Relaxed structures: TiGeO4

In TiGeO4, one Ti atom in 8 (site 1 of 2) was replaced by Ga or Hf. All runs used one cell of 48 atoms, in which the atoms and the lattice relaxed.

TiGeO4 (Pmmm), relaxed in r2SCAN+rVV10+SOC (our DFT code):
{"group": "Pmmm", "cell": {"a": 2.9, "b": 6.374, "c": 6.378}, "sites": [["Ge", "1c", 0, 0, 0.5], ["Ge", "1h", 0.5, 0.5, 0.5], ["O", "2m", 0, 0.1957, 0], ["O", "2n", 0, 0.3062, 0.5], ["O", "2s", 0.5, 0, 0.3104], ["O", "2t", 0.5, 0.5, 0.2012], ["Ti", "1b", 0.5, 0, 0], ["Ti", "1e", 0, 0.5, 0]]}

TiGeO4 (Pmmm), relaxed in HISS (our DFT code):
{"group": "Pmmm", "cell": {"a": 2.885, "b": 6.334, "c": 6.335}, "sites": [["Ge", "1c", 0, 0, 0.5], ["Ge", "1h", 0.5, 0.5, 0.5], ["O", "2m", 0, 0.1951, 0], ["O", "2n", 0, 0.3068, 0.5], ["O", "2s", 0.5, 0, 0.3111], ["O", "2t", 0.5, 0.5, 0.2004], ["Ti", "1b", 0.5, 0, 0], ["Ti", "1e", 0, 0.5, 0]]}

TiGeO4 (Pmmm), relaxed in rev-vdW-DF2 (CP2K):
{"group": "Pmmm", "cell": {"a": 2.936, "b": 6.451, "c": 6.458}, "sites": [["Ge", "1c", 0, 0, 0.5], ["Ge", "1h", 0.5, 0.5, 0.5], ["O", "2m", 0, 0.1945, 0], ["O", "2n", 0, 0.3073, 0.5], ["O", "2s", 0.5, 0, 0.3094], ["O", "2t", 0.5, 0.5, 0.1979], ["Ti", "1b", 0.5, 0, 0], ["Ti", "1e", 0, 0.5, 0]]}

Ga substituting for Ti (site 1 of 2) in TiGeO4 (Pmmm), 1 in 8, relaxed in r2SCAN (our DFT code):
{"group": "Fmmm", "cell": {"a": 11.608, "b": 12.781, "c": 12.788}, "sites": [["Ga", "4b", 0, 0, 0.5], ["Ge", "8c", 0, 0.25, 0.25], ["Ge", "8f", 0.25, 0.25, 0.25], ["Ge", "16n", 0.1244, 0, 0.2514], ["O", "8i", 0, 0, 0.1557], ["O", "8i", 0, 0, 0.3446], ["O", "16j", 0.25, 0.25, 0.1013], ["O", "16m", 0, 0.2499, 0.3989], ["O", "16n", 0.2494, 0, 0.1558], ["O", "16o", 0.125, 0.098, 0], ["O", "16o", 0.1263, 0.0987, 0.5], ["O", "32p", 0.125, 0.1533, 0.2499], ["Ti", "4a", 0, 0, 0], ["Ti", "8g", 0.2482, 0, 0], ["Ti", "16o", 0.125, 0.2451, 0.5]]}

Ga substituting for Ti (site 1 of 2) in TiGeO4 (Pmmm), 1 in 8, relaxed in PBEsol (our DFT code):
{"group": "Fmmm", "cell": {"a": 11.609, "b": 12.807, "c": 12.81}, "sites": [["Ga", "4b", 0, 0, 0.5], ["Ge", "8c", 0, 0.25, 0.25], ["Ge", "8f", 0.25, 0.25, 0.25], ["Ge", "16n", 0.1245, 0, 0.2513], ["O", "8i", 0, 0, 0.1552], ["O", "8i", 0, 0, 0.3448], ["O", "16j", 0.25, 0.25, 0.1006], ["O", "16m", 0, 0.2498, 0.3996], ["O", "16n", 0.2494, 0, 0.1553], ["O", "16o", 0.1248, 0.0979, 0], ["O", "16o", 0.1269, 0.0987, 0.5], ["O", "32p", 0.125, 0.1533, 0.2498], ["Ti", "4a", 0, 0, 0], ["Ti", "8g", 0.2471, 0, 0], ["Ti", "16o", 0.125, 0.2446, 0.5]]}

Ga substituting for Ti (site 1 of 2) in TiGeO4 (Pmmm), 1 in 8, relaxed in r2SCAN+rVV10+SOC (our DFT code):
{"group": "Fmmm", "cell": {"a": 11.599, "b": 12.743, "c": 12.752}, "sites": [["Ga", "4b", 0, 0, 0.5], ["Ge", "8c", 0, 0.25, 0.25], ["Ge", "8f", 0.25, 0.25, 0.25], ["Ge", "16n", 0.1244, 0, 0.2514], ["O", "8i", 0, 0, 0.1556], ["O", "8i", 0, 0, 0.3449], ["O", "16j", 0.25, 0.25, 0.1014], ["O", "16m", 0, 0.2499, 0.3988], ["O", "16n", 0.2494, 0, 0.1556], ["O", "16o", 0.1249, 0.0982, 0], ["O", "16o", 0.1263, 0.0988, 0.5], ["O", "32p", 0.125, 0.1531, 0.2499], ["Ti", "4a", 0, 0, 0], ["Ti", "8g", 0.2485, 0, 0], ["Ti", "16o", 0.1249, 0.2455, 0.5]]}

Ga substituting for Ti (site 1 of 2) in TiGeO4 (Pmmm), 1 in 8, relaxed in rev-vdW-DF2 (CP2K):
{"group": "Fmmm", "cell": {"a": 11.761, "b": 12.908, "c": 12.913}, "sites": [["Ga", "4b", 0, 0, 0.5], ["Ge", "8c", 0, 0.25, 0.25], ["Ge", "8f", 0.25, 0.25, 0.25], ["Ge", "16n", 0.1245, 0, 0.2511], ["O", "8i", 0, 0, 0.1549], ["O", "8i", 0, 0, 0.3447], ["O", "16j", 0.25, 0.25, 0.0998], ["O", "16m", 0, 0.2495, 0.4005], ["O", "16n", 0.2494, 0, 0.1551], ["O", "16o", 0.1246, 0.0976, 0], ["O", "16o", 0.1279, 0.0986, 0.5], ["O", "32p", 0.1251, 0.1536, 0.2498], ["Ti", "4a", 0, 0, 0], ["Ti", "8g", 0.2463, 0, 0], ["Ti", "16o", 0.125, 0.2443, 0.5]]}

Hf substituting for Ti (site 1 of 2) in TiGeO4 (Pmmm), 1 in 8, relaxed in r2SCAN (our DFT code):
{"group": "Fmmm", "cell": {"a": 11.68, "b": 12.827, "c": 12.853}, "sites": [["Ge", "8c", 0, 0.25, 0.25], ["Ge", "8f", 0.25, 0.25, 0.25], ["Ge", "16n", 0.1255, 0, 0.2474], ["Hf", "4b", 0, 0, 0.5], ["O", "8i", 0, 0, 0.1534], ["O", "8i", 0, 0, 0.3394], ["O", "16j", 0.25, 0.25, 0.1007], ["O", "16m", 0, 0.2477, 0.4], ["O", "16n", 0.2497, 0, 0.3443], ["O", "16o", 0.1234, 0.098, 0], ["O", "16o", 0.1339, 0.1002, 0.5], ["O", "32p", 0.1249, 0.1535, 0.249], ["Ti", "4a", 0, 0, 0], ["Ti", "8g", 0.2458, 0, 0], ["Ti", "16o", 0.1257, 0.2499, 0]]}

Hf substituting for Ti (site 1 of 2) in TiGeO4 (Pmmm), 1 in 8, relaxed in PBEsol (our DFT code):
{"group": "Fmmm", "cell": {"a": 11.674, "b": 12.846, "c": 12.877}, "sites": [["Ge", "8c", 0, 0.25, 0.25], ["Ge", "8f", 0.25, 0.25, 0.25], ["Ge", "16n", 0.1255, 0, 0.2474], ["Hf", "4b", 0, 0, 0.5], ["O", "8i", 0, 0, 0.153], ["O", "8i", 0, 0, 0.3398], ["O", "16j", 0.25, 0.25, 0.1001], ["O", "16m", 0, 0.2477, 0.4006], ["O", "16n", 0.2496, 0, 0.3448], ["O", "16o", 0.1234, 0.0979, 0], ["O", "16o", 0.134, 0.1, 0.5], ["O", "32p", 0.1249, 0.1535, 0.249], ["Ti", "4a", 0, 0, 0], ["Ti", "8g", 0.2456, 0, 0], ["Ti", "16o", 0.1257, 0.25, 0.5]]}

Hf substituting for Ti (site 1 of 2) in TiGeO4 (Pmmm), 1 in 8, relaxed in r2SCAN+rVV10+SOC (our DFT code):
{"group": "Fmmm", "cell": {"a": 11.671, "b": 12.789, "c": 12.816}, "sites": [["Ge", "8c", 0, 0.25, 0.25], ["Ge", "8f", 0.25, 0.25, 0.25], ["Ge", "16n", 0.1255, 0, 0.2474], ["Hf", "4b", 0, 0, 0.5], ["O", "8i", 0, 0, 0.1533], ["O", "8i", 0, 0, 0.3395], ["O", "16j", 0.25, 0.25, 0.1009], ["O", "16m", 0, 0.2477, 0.3998], ["O", "16n", 0.2496, 0, 0.3445], ["O", "16o", 0.1234, 0.0981, 0], ["O", "16o", 0.1338, 0.1002, 0.5], ["O", "32p", 0.1249, 0.1533, 0.249], ["Ti", "4a", 0, 0, 0], ["Ti", "8g", 0.2459, 0, 0], ["Ti", "16o", 0.1257, 0.2498, 0]]}

Hf substituting for Ti (site 1 of 2) in TiGeO4 (Pmmm), 1 in 8, relaxed in HSE06 (our DFT code):
{"group": "Fmmm", "cell": {"a": 11.653, "b": 12.8, "c": 12.827}, "sites": [["Ge", "8c", 0, 0.25, 0.25], ["Ge", "8f", 0.25, 0.25, 0.25], ["Ge", "16n", 0.1255, 0, 0.2473], ["Hf", "4b", 0, 0, 0.5], ["O", "8i", 0, 0, 0.1533], ["O", "8i", 0, 0, 0.339], ["O", "16j", 0.25, 0.25, 0.1002], ["O", "16m", 0, 0.2475, 0.4006], ["O", "16n", 0.2497, 0, 0.3442], ["O", "16o", 0.1233, 0.0977, 0], ["O", "16o", 0.1344, 0.1001, 0.5], ["O", "32p", 0.1249, 0.1537, 0.2489], ["Ti", "4a", 0, 0, 0], ["Ti", "8g", 0.2457, 0, 0], ["Ti", "16o", 0.1258, 0.2498, 0]]}

Hf substituting for Ti (site 1 of 2) in TiGeO4 (Pmmm), 1 in 8, relaxed in HISS (our DFT code):
{"group": "Fmmm", "cell": {"a": 11.617, "b": 12.712, "c": 12.737}, "sites": [["Ge", "8c", 0, 0.25, 0.25], ["Ge", "8f", 0.25, 0.25, 0.25], ["Ge", "16n", 0.1255, 0, 0.2472], ["Hf", "4b", 0, 0, 0.5], ["O", "8i", 0, 0, 0.1534], ["O", "8i", 0, 0, 0.3386], ["O", "16j", 0.25, 0.25, 0.1006], ["O", "16m", 0, 0.2474, 0.4002], ["O", "16n", 0.2497, 0, 0.3441], ["O", "16o", 0.1234, 0.0978, 0], ["O", "16o", 0.1345, 0.1003, 0.5], ["O", "32p", 0.1249, 0.1536, 0.2489], ["Ti", "4a", 0, 0, 0], ["Ti", "8g", 0.2458, 0, 0], ["Ti", "16o", 0.1258, 0.2498, 0]]}

Hf substituting for Ti (site 1 of 2) in TiGeO4 (Pmmm), 1 in 8, relaxed in rev-vdW-DF2 (CP2K):
{"group": "Fmmm", "cell": {"a": 11.814, "b": 12.931, "c": 12.966}, "sites": [["Ge", "8c", 0, 0.25, 0.25], ["Ge", "8f", 0.25, 0.25, 0.25], ["Ge", "16n", 0.1254, 0, 0.2478], ["Hf", "4b", 0, 0, 0.5], ["O", "8i", 0, 0, 0.1531], ["O", "8i", 0, 0, 0.3411], ["O", "16j", 0.25, 0.25, 0.0992], ["O", "16m", 0, 0.2475, 0.4014], ["O", "16n", 0.2499, 0, 0.3451], ["O", "16o", 0.1234, 0.0977, 0], ["O", "16o", 0.1325, 0.0991, 0.5], ["O", "32p", 0.125, 0.1537, 0.2492], ["Ti", "4a", 0, 0, 0], ["Ti", "8g", 0.2458, 0, 0], ["Ti", "16o", 0.1257, 0.2495, 0.5]]}
